Relaxed structures: WMoN2

A uniaxial stress strained WMoN2 along [010]. Positive strain is tensile. Indices refer to the conventional cell of the ordered crystal (Pmm2). On the hexagonal axes of the simpler crystal in which Mo and W aren't told apart, [010] is of the type <0001>. The atoms and the rest of the lattice relaxed, so that the only stress is the imposed one.

WMoN2 (Pmm2), relaxed in r2SCAN (VASP):
{"group": "Pmm2", "cell": {"a": 2.859, "b": 2.874, "c": 4.964}, "sites": [["Mo", "1b", 0, 0.5, 0.9931], ["N", "1a", 0, 0, 0.3376], ["N", "1c", 0.5, 0, 0.8294], ["W", "1d", 0.5, 0.5, 0.5066]]}

WMoN2 (Pmm2), relaxed in r2SCAN+rVV10 (VASP):
{"group": "Pmm2", "cell": {"a": 2.855, "b": 2.871, "c": 4.954}, "sites": [["Mo", "1b", 0, 0.5, 0.9936], ["N", "1a", 0, 0, 0.3374], ["N", "1c", 0.5, 0, 0.8295], ["W", "1d", 0.5, 0.5, 0.5062]]}

WMoN2 (Pmm2), -0.75% uniaxial strain along [010], relaxed in r2SCAN (VASP):
{"group": "Pmm2", "cell": {"a": 2.852, "b": 2.866, "c": 4.976}, "sites": [["Mo", "1c", 0.5, 0, 0.0064], ["N", "1a", 0, 0, 0.6624], ["N", "1b", 0, 0.5, 0.1706], ["W", "1d", 0.5, 0.5, 0.4939]]}

WMoN2 (Pmm2), -0.75% uniaxial strain along [010], relaxed in PBEsol (VASP):
{"group": "Pmm2", "cell": {"a": 2.834, "b": 2.852, "c": 4.945}, "sites": [["Mo", "1c", 0.5, 0, 0.0049], ["N", "1a", 0, 0, 0.6629], ["N", "1b", 0, 0.5, 0.1701], ["W", "1d", 0.5, 0.5, 0.4953]]}

WMoN2 (Pmm2), -0.75% uniaxial strain along [010], relaxed in r2SCAN+rVV10 (VASP):
{"group": "Pmm2", "cell": {"a": 2.849, "b": 2.861, "c": 4.965}, "sites": [["Mo", "1c", 0.5, 0, 0.0061], ["N", "1a", 0, 0, 0.6626], ["N", "1b", 0, 0.5, 0.1704], ["W", "1d", 0.5, 0.5, 0.4942]]}

WMoN2 (Pmm2), +0.75% uniaxial strain along [010], relaxed in r2SCAN (VASP):
{"group": "Pmm2", "cell": {"a": 2.854, "b": 2.895, "c": 4.953}, "sites": [["Mo", "1b", 0, 0.5, 0.9928], ["N", "1a", 0, 0, 0.3376], ["N", "1c", 0.5, 0, 0.8294], ["W", "1d", 0.5, 0.5, 0.5069]]}

WMoN2 (Pmm2), +0.75% uniaxial strain along [010], relaxed in PBEsol (VASP):
{"group": "Pmm2", "cell": {"a": 2.839, "b": 2.877, "c": 4.922}, "sites": [["Mo", "1b", 0, 0.5, 0.9949], ["N", "1a", 0, 0, 0.337], ["N", "1c", 0.5, 0, 0.8297], ["W", "1d", 0.5, 0.5, 0.5051]]}

WMoN2 (Pmm2), +0.75% uniaxial strain along [010], relaxed in r2SCAN+rVV10 (VASP):
{"group": "Pmm2", "cell": {"a": 2.849, "b": 2.892, "c": 4.943}, "sites": [["Mo", "1b", 0, 0.5, 0.9933], ["N", "1a", 0, 0, 0.3374], ["N", "1c", 0.5, 0, 0.8295], ["W", "1d", 0.5, 0.5, 0.5065]]}

WMoN2 (Pmm2), +1.5% uniaxial strain along [010], relaxed in r2SCAN (VASP):
{"group": "Pmm2", "cell": {"a": 2.849, "b": 2.916, "c": 4.942}, "sites": [["Mo", "1b", 0, 0.5, 0.9926], ["N", "1a", 0, 0, 0.3377], ["N", "1c", 0.5, 0, 0.8293], ["W", "1d", 0.5, 0.5, 0.5071]]}

WMoN2 (Pmm2), +1.5% uniaxial strain along [010], relaxed in PBEsol (VASP):
{"group": "Pmm2", "cell": {"a": 2.834, "b": 2.898, "c": 4.912}, "sites": [["Mo", "1b", 0, 0.5, 0.9949], ["N", "1a", 0, 0, 0.337], ["N", "1c", 0.5, 0, 0.8295], ["W", "1d", 0.5, 0.5, 0.5052]]}

WMoN2 (Pmm2), +1.5% uniaxial strain along [010], relaxed in r2SCAN+rVV10 (VASP):
{"group": "Pmm2", "cell": {"a": 2.843, "b": 2.914, "c": 4.932}, "sites": [["Mo", "1b", 0, 0.5, 0.9932], ["N", "1a", 0, 0, 0.3374], ["N", "1c", 0.5, 0, 0.8294], ["W", "1d", 0.5, 0.5, 0.5067]]}

WMoN2 (Pmm2), +1.5% uniaxial strain along [010], other dimensions held, relaxed in r2SCAN (VASP):
{"group": "Pmm2", "cell": {"a": 2.86, "b": 2.916, "c": 4.964}, "sites": [["Mo", "1b", 0, 0.5, 0.9921], ["N", "1a", 0, 0, 0.3378], ["N", "1c", 0.5, 0, 0.8291], ["W", "1d", 0.5, 0.5, 0.5076]]}

WMoN2 (Pmm2), +1.5% uniaxial strain along [010], other dimensions held, relaxed in PBEsol (VASP):
{"group": "Pmm2", "cell": {"a": 2.845, "b": 2.898, "c": 4.933}, "sites": [["Mo", "1b", 0, 0.5, 0.9944], ["N", "1a", 0, 0, 0.3373], ["N", "1c", 0.5, 0, 0.8294], ["W", "1d", 0.5, 0.5, 0.5056]]}

WMoN2 (Pmm2), +1.5% uniaxial strain along [010], other dimensions held, relaxed in r2SCAN+rVV10 (VASP):
{"group": "Pmm2", "cell": {"a": 2.855, "b": 2.914, "c": 4.954}, "sites": [["Mo", "1b", 0, 0.5, 0.9926], ["N", "1a", 0, 0, 0.3376], ["N", "1c", 0.5, 0, 0.8293], ["W", "1d", 0.5, 0.5, 0.5072]]}
